Relaxed structures: Ba2PdO2F2

In Ba2PdO2F2, one Ba atom in 10 was replaced by K or Rb. All runs used one cell of 35 atoms, in which the atoms and the lattice relaxed.

K substituting for Ba in Ba2PdO2F2 (I4/mmm), 1 in 10, relaxed in r2SCAN (VASP):
{"group": "I4", "cell": {"a": 9.228, "c": 14.156}, "sites": [["Ba", "2a", 0, 0, 0.2367], ["Ba", "8c", 0.0967, 0.2983, 0.7368], ["Ba", "8c", 0.1051, 0.3011, 0.4635], ["F", "4b", 0, 0.5, 0.3494], ["F", "8c", 0.0964, 0.7973, 0.3512], ["F", "8c", 0.1037, 0.7989, 0.8474], ["K", "2a", 0, 0, 0.9579], ["O", "4b", 0, 0.5, 0.0921], ["O", "8c", 0.098, 0.7983, 0.5973], ["O", "8c", 0.1029, 0.7946, 0.1121], ["Pd", "2a", 0, 0, 0.5981], ["Pd", "8c", 0.0983, 0.2962, 0.0978]]}

K substituting for Ba in Ba2PdO2F2 (I4/mmm), 1 in 10, relaxed in PBEsol (Quantum ESPRESSO):
{"group": "I4", "cell": {"a": 9.186, "c": 14.119}, "sites": [["Ba", "2a", 0, 0, 0.2372], ["Ba", "8c", 0.0965, 0.2984, 0.7367], ["Ba", "8c", 0.1051, 0.3009, 0.4635], ["F", "4b", 0, 0.5, 0.3493], ["F", "8c", 0.0962, 0.7972, 0.3513], ["F", "8c", 0.1039, 0.799, 0.8473], ["K", "2a", 0, 0, 0.9559], ["O", "4b", 0, 0.5, 0.0909], ["O", "8c", 0.0964, 0.7975, 0.5975], ["O", "8c", 0.1031, 0.7942, 0.1133], ["Pd", "2a", 0, 0, 0.5978], ["Pd", "8c", 0.0982, 0.2958, 0.0975]]}

Rb substituting for Ba in Ba2PdO2F2 (I4/mmm), 1 in 10, relaxed in r2SCAN (VASP):
{"group": "I4", "cell": {"a": 9.231, "c": 14.261}, "sites": [["Ba", "2a", 0, 0, 0.2387], ["Ba", "8c", 0.0965, 0.3, 0.7362], ["Ba", "8c", 0.105, 0.301, 0.4636], ["F", "4b", 0, 0.5, 0.35], ["F", "8c", 0.0957, 0.7968, 0.3521], ["F", "8c", 0.1067, 0.7947, 0.8434], ["O", "4b", 0, 0.5, 0.0912], ["O", "8c", 0.0981, 0.7985, 0.5954], ["O", "8c", 0.1031, 0.7939, 0.1147], ["Pd", "2a", 0, 0, 0.5996], ["Pd", "8c", 0.0985, 0.2964, 0.0995], ["Rb", "2a", 0, 0, 0.96]]}

Rb substituting for Ba in Ba2PdO2F2 (I4/mmm), 1 in 10, relaxed in PBEsol (Quantum ESPRESSO):
{"group": "I4", "cell": {"a": 9.191, "c": 14.21}, "sites": [["Ba", "2a", 0, 0, 0.2392], ["Ba", "8c", 0.0962, 0.2999, 0.7362], ["Ba", "8c", 0.105, 0.3009, 0.4635], ["F", "4b", 0, 0.5, 0.3497], ["F", "8c", 0.0956, 0.7966, 0.3521], ["F", "8c", 0.1065, 0.7954, 0.8437], ["O", "4b", 0, 0.5, 0.0901], ["O", "8c", 0.0964, 0.7976, 0.5948], ["O", "8c", 0.1032, 0.7937, 0.1157], ["Pd", "2a", 0, 0, 0.6001], ["Pd", "8c", 0.0984, 0.296, 0.0994], ["Rb", "2a", 0, 0, 0.9594]]}
